Crystal record: NbMo5W (Pm)

NbMo5W was built from NbMo6 (R-3m) by replacing 16.7% of the Mo by W in an ordered pattern.

The geometry is from r2SCAN (VASP, 450 eV cutoff) under symmetry constraints. Values from PBEsol (VASP) and the machine-learned potential PET-MAD-S 1.6 follow a separate relaxation.

Computing times, on virtual CPUs of a shared Intel Xeon server
Method | k-points | One run
r2SCAN (VASP) | 8×5×5 | 3.8 min on 16 CPUs
PBEsol (VASP) | 8×5×5 | 2.7 min on 8 CPUs
v2-sregTM (VASP) | 8×5×5 | 2.9 min on 12 CPUs
PET-MAD-S 1.6 | n/a | under 1 s on 1 CPU
One run is the wall time to compute the 14-atom cell from scratch, at fixed geometry with those k-points, plus any analysis of its bands, orbitals and charges, which differs between methods.

The density of states is a broadened average over interpolated bands, and can be 20% or more from the value at the Fermi level itself.

data_NbMo5W
_symmetry_space_group_name_H-M 'Pm'
_symmetry_Int_Tables_number 6
_cell_length_a 6.921
_cell_length_b 4.487
_cell_length_c 7.777
_cell_angle_alpha 90
_cell_angle_beta 111.9
_cell_angle_gamma 90
loop_
_atom_site_label
_atom_site_fract_x
_atom_site_fract_y
_atom_site_fract_z
Nb1 0.9996 0 0.0008
Nb2 0.0007 0.5 0.4993
Mo1 0.5686 0 0.8559
Mo2 0.5687 0.5 0.3566
W1 0.4325 0 0.1443
Mo3 0.4313 0.5 0.6435
Mo4 0.1455 0 0.716
Mo5 0.1466 0.5 0.2148
Mo6 0.8545 0 0.2847
W2 0.853 0.5 0.7843
Mo7 0.713 0.5 0.0713
Mo8 0.714 0 0.571
Mo9 0.2857 0.5 0.9285
Mo10 0.2862 0 0.4289

Method | Formation energy (eV/atom) | Volume per atom (Å³) | Bulk modulus (GPa) | Density of states within 0.4 eV of E_F (states/eV per atom)
r2SCAN | −0.053 | 16.01 | n/a | 0.50
PBEsol | −0.053 | 15.66 | n/a | 0.54
PET-MAD-S 1.6 | −0.027 | 16.07 | 177 | n/a

It has no band gap in r2SCAN, and the states at the Fermi level are mainly Mo d.

At 0 K, PET-MAD-S 1.6 finds no imaginary vibration in a supercell of 56 atoms. Its r2SCAN energy of mixing from NbMo6 and NbW6 in the R-3m structure is +4 meV/atom.